Relaxed structures: Zr2Sb

Films of Zr2Sb with (100) faces were cut to different thicknesses. Each has the bulk's composition, and bare surfaces. The in-plane lattice was held at the bulk's, and all atoms relaxed.

The (100) surface of Zr2Sb (I4/mmm), 4.1 Å film, relaxed in r2SCAN:
12
Lattice="15.9744 0 0 0 4.1269 0 0 0 15.0394" pbc="T T F"
Zr 0 0 6.096
Sb 2.158 2.063 6.091
Sb 13.816 2.063 6.091
Zr 7.987 0 6.733
Zr 5.132 2.063 7.028
Zr 10.843 2.063 7.028
Zr 2.855 0 8.012
Zr 13.119 0 8.012
Zr 0 2.063 8.307
Sb 5.829 0 8.949
Sb 10.146 0 8.949
Zr 7.987 2.063 8.944

The (100) surface of Zr2Sb (I4/mmm), 4.1 Å film, relaxed in PBEsol:
12
Lattice="15.8009 0 0 0 4.0795 0 0 0 15.0394" pbc="T T F"
Zr 0 0 6.083
Sb 2.146 2.04 6.086
Sb 13.655 2.04 6.086
Zr 7.9 0 6.77
Zr 5.091 2.04 7.039
Zr 10.71 2.04 7.039
Zr 2.81 0 8.001
Zr 12.991 0 8.001
Zr 0 2.04 8.269
Sb 5.754 0 8.954
Sb 10.047 0 8.954
Zr 7.9 2.04 8.956

The (100) surface of Zr2Sb (I4/mmm), 6.1 Å film, relaxed in r2SCAN:
18
Lattice="15.9744 0 0 0 4.1269 0 0 0 17.0788" pbc="T T F"
Zr 7.987 0 6.406
Sb 2.228 2.063 6.432
Sb 13.746 2.063 6.432
Zr 0 0 6.46
Zr 5.158 2.063 6.745
Zr 10.816 2.063 6.745
Zr 2.903 0 8.539
Sb 5.855 0 8.539
Sb 10.119 0 8.539
Zr 13.071 0 8.539
Zr 0 2.063 8.539
Zr 7.987 2.063 8.539
Zr 5.158 2.063 10.334
Zr 10.816 2.063 10.334
Zr 0 0 10.619
Sb 2.228 2.063 10.647
Sb 13.746 2.063 10.647
Zr 7.987 0 10.673

The (100) surface of Zr2Sb (I4/mmm), 6.1 Å film, relaxed in PBEsol:
18
Lattice="15.8009 0 0 0 4.0795 0 0 0 17.0788" pbc="T T F"
Zr 7.9 0 6.427
Zr 0 0 6.48
Sb 2.207 2.04 6.45
Sb 13.594 2.04 6.45
Zr 5.121 2.04 6.747
Zr 10.68 2.04 6.747
Zr 2.867 0 8.539
Sb 5.787 0 8.539
Sb 10.014 0 8.539
Zr 12.934 0 8.539
Zr 0 2.04 8.539
Zr 7.9 2.04 8.539
Zr 5.121 2.04 10.332
Zr 10.68 2.04 10.332
Zr 0 0 10.599
Sb 2.207 2.04 10.628
Sb 13.594 2.04 10.628
Zr 7.9 0 10.652

The (100) surface of Zr2Sb (I4/mmm), 8.2 Å film, relaxed in r2SCAN:
24
Lattice="15.9744 0 0 0 4.1269 0 0 0 19.1182" pbc="T T F"
Zr 0 0 6.199
Sb 2.261 2.063 6.232
Sb 13.714 2.063 6.232
Zr 7.987 0 6.551
Zr 5.182 2.063 6.818
Zr 10.792 2.063 6.818
Zr 2.863 0 8.34
Zr 13.111 0 8.34
Zr 0 2.063 8.283
Sb 5.81 0 8.729
Sb 10.164 0 8.729
Zr 7.987 2.063 8.7
Zr 0 0 10.418
Sb 2.177 2.063 10.389
Sb 13.797 2.063 10.389
Zr 7.987 0 10.835
Zr 5.124 2.063 10.778
Zr 10.851 2.063 10.778
Zr 2.805 0 12.301
Zr 13.17 0 12.301
Zr 0 2.063 12.567
Sb 5.726 0 12.887
Sb 10.248 0 12.887
Zr 7.987 2.063 12.919

The (100) surface of Zr2Sb (I4/mmm), 8.2 Å film, relaxed in PBEsol:
24
Lattice="15.8009 0 0 0 4.0795 0 0 0 19.1182" pbc="T T F"
Zr 0 0 6.2
Sb 2.235 2.04 6.236
Sb 13.566 2.04 6.236
Zr 7.9 0 6.623
Zr 5.129 2.04 6.877
Zr 10.672 2.04 6.877
Zr 2.829 0 8.329
Zr 12.972 0 8.329
Zr 0 2.04 8.282
Zr 7.9 2.04 8.735
Sb 5.74 0 8.767
Sb 10.061 0 8.767
Zr 0 0 10.383
Sb 2.16 2.04 10.352
Sb 13.641 2.04 10.352
Zr 7.9 0 10.836
Zr 5.072 2.04 10.789
Zr 10.729 2.04 10.789
Zr 2.772 0 12.242
Zr 13.029 0 12.242
Zr 0 2.04 12.495
Sb 5.666 0 12.882
Sb 10.135 0 12.882
Zr 7.9 2.04 12.918

The (100) surface of Zr2Sb (I4/mmm), 10.2 Å film, relaxed in r2SCAN:
30
Lattice="15.9744 0 0 0 4.1269 0 0 0 21.1576" pbc="T T F"
Zr 7.987 0 6.347
Zr 0 0 6.375
Sb 2.22 2.063 6.378
Sb 13.754 2.063 6.378
Zr 5.145 2.063 6.702
Zr 10.829 2.063 6.702
Zr 2.857 0 8.463
Sb 5.813 0 8.545
Sb 10.162 0 8.545
Zr 13.118 0 8.463
Zr 0 2.063 8.471
Zr 7.987 2.063 8.455
Zr 0 0 10.579
Zr 7.987 0 10.579
Sb 2.211 2.063 10.579
Zr 5.179 2.063 10.579
Zr 10.795 2.063 10.579
Sb 13.763 2.063 10.579
Sb 5.813 0 12.613
Sb 10.162 0 12.613
Zr 2.857 0 12.694
Zr 13.118 0 12.694
Zr 0 2.063 12.687
Zr 7.987 2.063 12.702
Zr 5.145 2.063 14.455
Zr 10.829 2.063 14.455
Zr 0 0 14.783
Zr 7.987 0 14.811
Sb 2.22 2.063 14.78
Sb 13.754 2.063 14.78

The (100) surface of Zr2Sb (I4/mmm), 10.2 Å film, relaxed in PBEsol:
30
Lattice="15.8009 0 0 0 4.0795 0 0 0 21.1576" pbc="T T F"
Zr 0 0 6.409
Zr 7.9 0 6.422
Sb 2.196 2.04 6.416
Sb 13.605 2.04 6.416
Zr 5.097 2.04 6.754
Zr 10.704 2.04 6.754
Zr 2.817 0 8.492
Zr 12.984 0 8.492
Zr 0 2.04 8.494
Zr 7.9 2.04 8.489
Sb 5.742 0 8.575
Sb 10.058 0 8.575
Zr 0 0 10.579
Zr 7.9 0 10.579
Sb 2.185 2.04 10.579
Zr 5.125 2.04 10.579
Zr 10.676 2.04 10.579
Sb 13.616 2.04 10.579
Sb 5.742 0 12.582
Sb 10.058 0 12.582
Zr 2.817 0 12.666
Zr 12.984 0 12.666
Zr 0 2.04 12.663
Zr 7.9 2.04 12.668
Zr 5.097 2.04 14.404
Zr 10.704 2.04 14.404
Zr 0 0 14.748
Zr 7.9 0 14.736
Sb 2.196 2.04 14.742
Sb 13.605 2.04 14.742
